Sc4Ga7Si (Cm)

Sc4Ga7Si was derived from ScSi2 (Cmcm) by replacing 87.5% of the Si by Ga in an ordered pattern.

We optimised the atoms and lattice with plane-wave r2SCAN, keeping the symmetry. For comparison we relaxed it with PBEsol, the machine-learned potential PET-OMAD-S and r2SCAN+D3(BJ).

Computing times, on virtual CPUs of a shared AMD EPYC server
Method | k-points | One run
r2SCAN | 6×6×4 | 1.7 min on 1 CPU
PBEsol | 6×6×4 | 69 s on 1 CPU
r2SCAN+D3(BJ) | 6×6×4 | 64 s on 1 CPU
PET-OMAD-S | n/a | 1.1 s on 1 CPU
One run is the wall time to compute the 12-atom cell from scratch, at fixed geometry with those k-points, plus any analysis of its bands, orbitals and charges, which differs between methods.

The density of states is a broadened average over interpolated bands, and can be 20% or more from the value at the Fermi level itself.

data_Sc4Ga7Si
_symmetry_space_group_name_H-M 'Cm'
_symmetry_Int_Tables_number 8
_cell_length_a 8.247
_cell_length_b 7.554
_cell_length_c 7.269
_cell_angle_alpha 90
_cell_angle_beta 106.56
_cell_angle_gamma 90
loop_
_atom_site_label
_atom_site_fract_x
_atom_site_fract_y
_atom_site_fract_z
Ga1 0.0922 0.2393 0.8676
Ga2 0.1572 0 0.1361
Ga3 0.6588 0 0.1286
Ga4 0.2452 0.2495 0.478
Si1 0.501 0 0.5117
Ga5 0.0083 0 0.5337
Sc1 0.4215 0.2473 0.1856
Sc2 0.3383 0 0.8138
Sc3 0.8188 0 0.8137

Property | r2SCAN | PBEsol | PET-OMAD-S | r2SCAN+D3(BJ)
Formation energy (eV/atom) | −0.450 | −0.476 | −0.473 | −0.476
Volume per atom (Å³) | 18.09 | 17.59 | 17.57 | 17.70
Bulk modulus (GPa) | n/a | n/a | 77 | n/a
Density of states within 0.4 eV of E_F (states/eV per atom) | 0.55 | 0.61 | n/a | 0.55

It has no band gap in r2SCAN, and the states at the Fermi level are mainly Sc d and Ga p.

At 0 K, r2SCAN finds no imaginary vibration at the zone centre, though PBEsol finds almost no stiffness against one strain. Its r2SCAN energy of mixing from ScSi2 and ScGa2 in the Cmcm structure is +29 meV/atom.